Relaxed structures: CaC6

The amount of B in CaC6 was varied, by putting it in place of one C atom in cells of 56 and 14 atoms. In each cell the atoms and the lattice relaxed.

CaC6 (P63/mmc), relaxed in r2SCAN+D4:
{"group": "P6_3/mmc", "cell": {"a": 4.324, "c": 8.903}, "sites": [["C", "12i", 0, 0.3333, 0], ["Ca", "2c", "1/3", "2/3", 0.25]]}

CaC6 (P63/mmc), relaxed in HSE06:
{"group": "P6_3/mmc", "cell": {"a": 4.312, "c": 9.038}, "sites": [["C", "12i", 0, 0.3333, 0], ["Ca", "2c", "1/3", "2/3", 0.25]]}

CaC6 (P63/mmc), relaxed in HSEsol:
{"group": "P6_3/mmc", "cell": {"a": 4.3, "c": 8.932}, "sites": [["C", "12i", 0, 0.3333, 0], ["Ca", "2c", "1/3", "2/3", 0.25]]}

B substituting for C in CaC6 (P63/mmc), 2.08% B, relaxed in r2SCAN:
56
Lattice="8.6838 0 0 -4.3419 7.5216 -0.0345 0 -0.0414 8.903" pbc="T T T"
B 1.419 0 0
C 2.921 0 0
C 5.772 0 0
C 7.221 0 0
C 2.87 2.504 -0.011
C 7.204 2.518 -0.002
C 5.041 3.745 -0.014
C -0.747 3.765 -0.016
C -1.472 5.018 -0.023
C 1.426 5.015 -0.021
C 5.76 4.992 0.002
C 5.018 6.221 0.02
C -0.725 6.265 -0.023
C 0.716 6.265 -0.016
C 3.583 6.251 -0.019
Ca 0.036 2.449 2.198
Ca 4.343 2.482 2.212
Ca -2.136 6.228 2.204
Ca 2.187 6.251 2.198
C -0.709 1.233 4.442
C 0.738 1.233 4.448
C 3.633 1.233 4.442
C 5.08 1.233 4.446
C -1.432 2.487 4.435
C 1.462 2.487 4.44
C 2.909 2.487 4.439
C 5.804 2.487 4.439
C -0.709 3.739 4.425
C 0.739 3.74 4.433
C 3.633 3.741 4.443
C 5.081 3.74 4.436
C -2.88 4.993 4.428
C -1.433 4.993 4.429
C 1.462 4.993 4.429
C 2.91 4.994 4.433
C -3.604 6.247 4.42
C -0.709 6.247 4.426
C 0.738 6.247 4.422
C 3.633 6.247 4.426
C 1.462 -0.021 4.451
C 2.909 -0.021 4.451
C 5.803 -0.021 4.451
C 7.252 -0.021 4.451
Ca 6.529 1.229 6.67
Ca 2.206 1.252 6.664
Ca 0.001 4.998 6.656
Ca 4.377 5.031 6.671
C 0.676 1.259 8.848
C 3.617 1.215 8.892
C 5.058 1.215 8.884
C 7.925 1.23 8.887
C 1.418 2.488 8.866
C 5.768 2.466 8.89
C 0.699 3.735 8.882
C 3.595 3.716 8.884
C 2.862 4.962 8.871

B substituting for C in CaC6 (P63/mmc), 2.08% B, relaxed in PBEsol:
56
Lattice="8.678 0 0 -4.339 7.5166 -0.0313 0 -0.0379 8.8412" pbc="T T T"
B 1.418 0 0
C 2.922 0 0
C 5.768 0 0
C 7.217 0 0
C 2.868 2.502 -0.01
C 7.2 2.517 -0.001
C 5.037 3.742 -0.012
C -0.747 3.762 -0.013
C -1.471 5.015 -0.021
C 1.425 5.011 -0.019
C 5.756 4.988 0.005
C 3.58 6.247 -0.017
C 5.014 6.215 0.024
C -0.724 6.261 -0.022
C 0.716 6.261 -0.013
Ca 0.04 2.448 2.185
Ca 4.338 2.479 2.199
Ca -2.131 6.228 2.189
Ca 2.188 6.247 2.187
C 1.46 -0.019 4.421
C 2.907 -0.019 4.421
C 5.798 -0.019 4.421
C 7.246 -0.019 4.421
C -0.709 1.234 4.411
C 0.737 1.234 4.421
C 3.63 1.234 4.414
C 5.076 1.234 4.416
C -1.432 2.487 4.404
C 1.46 2.487 4.413
C 2.906 2.487 4.411
C 5.799 2.487 4.409
C -0.709 3.738 4.396
C 0.737 3.74 4.404
C 3.63 3.74 4.414
C 5.076 3.739 4.406
C -2.879 4.992 4.397
C -1.433 4.992 4.399
C 1.46 4.992 4.401
C 2.907 4.992 4.405
C -3.602 6.245 4.389
C -0.709 6.245 4.396
C 0.737 6.245 4.393
C 3.63 6.245 4.399
Ca 6.527 1.232 6.623
Ca 2.208 1.25 6.621
Ca -0.001 5 6.611
Ca 4.379 5.031 6.625
C 3.615 1.218 8.831
C 5.055 1.218 8.822
C 7.919 1.232 8.827
C 0.675 1.264 8.786
C 1.417 2.491 8.805
C 5.764 2.467 8.829
C 0.698 3.736 8.822
C 3.593 3.716 8.822
C 2.861 4.962 8.811

B substituting for C in CaC6 (P63/mmc), 2.08% B, relaxed in r2SCAN+D4:
56
Lattice="8.6762 0 0 -4.3381 7.5149 -0.0337 0 -0.0407 8.8454" pbc="T T T"
B 1.416 0 0
C 2.917 0 0
C 5.765 0 0
C 7.214 0 0
C 2.866 2.501 -0.01
C 7.197 2.515 0
C 5.035 3.742 -0.014
C -0.748 3.761 -0.014
C 1.423 5.01 -0.02
C 5.753 4.987 0.004
C 3.578 6.245 -0.019
C 5.012 6.216 0.023
C -0.725 6.26 -0.023
C 0.713 6.259 -0.014
Ca 0.038 2.446 2.183
Ca 4.34 2.481 2.197
Ca -2.132 6.224 2.19
Ca 2.187 6.246 2.184
C 1.461 -0.02 4.423
C 2.908 -0.02 4.423
C 5.799 -0.02 4.423
C 7.247 -0.02 4.423
C -0.707 1.232 4.413
C 0.738 1.232 4.42
C 3.631 1.232 4.413
C 5.076 1.232 4.417
C -1.43 2.485 4.406
C 1.462 2.485 4.412
C 2.907 2.485 4.411
C 5.8 2.485 4.41
C -0.707 3.736 4.396
C 0.739 3.737 4.404
C 3.631 3.738 4.415
C 5.077 3.737 4.407
C -2.876 4.989 4.4
C -1.431 4.989 4.401
C 1.462 4.989 4.401
C 2.908 4.989 4.405
C -3.6 6.242 4.392
C -0.707 6.242 4.399
C 0.738 6.242 4.394
C 3.631 6.242 4.398
Ca 6.525 1.229 6.627
Ca 2.206 1.25 6.622
Ca 0.002 4.993 6.614
Ca 4.377 5.029 6.629
C 3.613 1.214 8.835
C 5.052 1.215 8.825
C 7.916 1.229 8.831
C 0.674 1.258 8.789
C 1.415 2.487 8.808
C 5.761 2.464 8.831
C 0.697 3.732 8.826
C 3.59 3.713 8.826
C -1.472 4.973 8.822
C 2.858 4.959 8.812

B substituting for C in CaC6 (P63/mmc), 2.08% B, relaxed in HSE06:
56
Lattice="8.6569 0 0 -4.3284 7.4983 -0.0355 0 -0.0423 8.9472" pbc="T T T"
B 1.416 0 0
C 2.917 0 0
C 5.755 0 0
C 7.201 0 0
C 5.751 2.499 -0.012
C 7.184 2.51 -0.003
C 3.586 3.747 -0.018
C 5.026 3.733 -0.014
C -0.743 3.752 -0.018
C -1.465 5.003 -0.021
C 1.423 4.999 -0.024
C 5.745 4.976 0
C -0.721 6.245 -0.022
C 0.716 6.245 -0.018
C 3.572 6.232 -0.02
C 5.003 6.199 0.019
Ca 0.032 2.441 2.213
Ca 4.329 2.471 2.227
Ca -2.133 6.209 2.219
Ca 2.179 6.229 2.212
C -0.707 3.727 4.448
C -2.872 4.978 4.449
C -1.43 4.977 4.45
C -3.594 6.227 4.442
C -0.707 6.227 4.446
C 0.735 6.227 4.443
C 3.621 6.227 4.446
C 1.456 -0.021 4.474
C 2.899 -0.021 4.474
C 5.784 -0.021 4.474
C 7.229 -0.021 4.474
C -0.707 1.229 4.466
C 0.735 1.229 4.47
C 3.621 1.229 4.466
C 5.063 1.229 4.469
C -1.428 2.478 4.458
C 1.456 2.478 4.463
C 2.899 2.479 4.462
C 5.785 2.479 4.461
C 0.735 3.728 4.455
C 3.621 3.729 4.464
C 5.064 3.728 4.456
C 1.457 4.977 4.451
C 2.9 4.978 4.454
Ca 2.195 1.247 6.693
Ca 6.508 1.227 6.7
Ca 0.001 4.985 6.685
Ca 4.361 5.015 6.699
C 3.608 1.212 8.934
C 5.044 1.211 8.93
C 7.901 1.224 8.931
C 0.674 1.257 8.893
C 1.416 2.48 8.912
C 2.863 2.453 8.933
C 0.698 3.723 8.926
C 2.855 4.946 8.915

B substituting for C in CaC6 (P63/mmc), 2.08% B, relaxed in HSEsol:
56
Lattice="8.6332 0 0 -4.3166 7.4778 -0.0351 0 -0.0422 8.8448" pbc="T T T"
B 1.411 0 0
C 2.907 0 0
C 5.737 0 0
C 7.179 0 0
C 5.734 2.492 -0.013
C 7.162 2.503 -0.001
C -0.742 3.742 -0.017
C 3.574 3.736 -0.018
C 5.011 3.723 -0.014
C -1.463 4.989 -0.022
C 1.417 4.986 -0.023
C 5.728 4.962 0.001
C -0.72 6.227 -0.022
C 0.712 6.228 -0.016
C 3.561 6.215 -0.02
C 4.987 6.182 0.022
Ca 0.034 2.434 2.186
Ca 4.319 2.464 2.2
Ca -2.125 6.191 2.192
Ca 2.175 6.212 2.185
C 1.453 -0.021 4.422
C 2.892 -0.021 4.422
C 5.769 -0.021 4.422
C 7.21 -0.021 4.422
C -0.705 1.225 4.415
C 0.734 1.226 4.419
C 3.612 1.225 4.413
C 5.05 1.225 4.418
C -1.424 2.472 4.406
C 1.453 2.471 4.412
C 2.892 2.472 4.41
C 5.77 2.472 4.41
C -0.704 3.717 4.396
C 0.734 3.718 4.404
C 3.612 3.719 4.414
C 5.051 3.718 4.406
C -2.863 4.964 4.398
C -1.425 4.964 4.399
C 1.454 4.964 4.4
C 2.893 4.964 4.403
C -3.583 6.21 4.391
C -0.705 6.21 4.396
C 0.734 6.21 4.392
C 3.612 6.21 4.395
Ca 2.192 1.244 6.617
Ca 6.492 1.224 6.625
Ca 0.003 4.971 6.61
Ca 4.351 5.001 6.624
C 3.596 1.208 8.832
C 5.029 1.207 8.826
C 7.877 1.221 8.829
C 0.67 1.254 8.788
C 2.854 2.447 8.832
C 1.411 2.474 8.809
C 0.694 3.713 8.824
C 2.846 4.932 8.811

B substituting for C in CaC6 (P63/mmc), 8.33% B, relaxed in r2SCAN:
14
Lattice="4.381 0 0 -2.1905 3.7972 -0.051 0 -0.1216 8.8964" pbc="T T T"
B 1.407 0 0
C 2.921 0 0
C 3.601 1.264 -0.013
C 2.847 2.487 0.006
Ca 0.059 2.425 2.2
C 1.49 -0.061 4.448
C 2.952 -0.061 4.448
C -0.7 1.205 4.427
C 0.76 1.205 4.441
C -1.43 2.471 4.405
C 1.491 2.471 4.419
Ca 2.249 1.251 6.645
C 0.657 1.188 8.84
C 1.411 2.412 8.858

B substituting for C in CaC6 (P63/mmc), 8.33% B, relaxed in PBEsol:
14
Lattice="4.3789 0 0 -2.1894 3.7953 -0.0463 0 -0.1115 8.8207" pbc="T T T"
B 1.409 0 0
C 2.923 0 0
C 3.602 1.263 -0.011
C 2.847 2.485 0.008
Ca 0.055 2.432 2.18
C 1.488 -0.056 4.41
C 2.949 -0.056 4.41
C -0.7 1.209 4.391
C 0.759 1.21 4.403
C -1.431 2.474 4.371
C 1.489 2.475 4.383
Ca 2.244 1.251 6.595
C 0.658 1.199 8.766
C 1.413 2.421 8.786

B substituting for C in CaC6 (P63/mmc), 8.33% B, relaxed in r2SCAN+D4:
14
Lattice="4.3769 0 0 -2.1885 3.7937 -0.0505 0 -0.121 8.8371" pbc="T T T"
B 1.403 0 0
C 2.915 0 0
C 3.596 1.262 -0.011
C 2.842 2.485 0.009
Ca 0.062 2.424 2.184
C 1.49 -0.061 4.419
C 2.951 -0.061 4.419
C -0.697 1.204 4.396
C 0.761 1.204 4.412
C -1.428 2.468 4.375
C 1.491 2.469 4.39
Ca 2.25 1.249 6.603
C 0.653 1.187 8.778
C 1.407 2.41 8.798

B substituting for C in CaC6 (P63/mmc), 8.33% B, relaxed in HSE06:
14
Lattice="4.3677 0 0 -2.1838 3.7857 -0.0484 0 -0.1144 8.9485" pbc="T T T"
B 1.407 0 0
C 2.918 0 0
C 3.594 1.26 -0.013
C 2.841 2.478 0.002
Ca 0.056 2.422 2.224
C -1.429 2.466 4.433
C 1.483 2.467 4.446
C 1.482 -0.057 4.474
C 2.939 -0.057 4.474
C -0.701 1.205 4.454
C 0.754 1.205 4.467
Ca 2.24 1.25 6.676
C 0.658 1.194 8.898
C 1.411 2.411 8.913

B substituting for C in CaC6 (P63/mmc), 8.33% B, relaxed in HSEsol:
14
Lattice="4.3556 0 0 -2.1778 3.7755 -0.0478 0 -0.114 8.8473" pbc="T T T"
B 1.402 0 0
C 2.909 0 0
C 3.584 1.257 -0.012
C 2.832 2.471 0.005
Ca 0.058 2.415 2.197
C 1.479 -0.057 4.424
C 2.932 -0.057 4.424
C -0.698 1.201 4.403
C 0.753 1.202 4.418
C -1.425 2.46 4.382
C 1.479 2.46 4.396
Ca 2.236 1.247 6.603
C 0.655 1.191 8.795
C 1.406 2.405 8.812
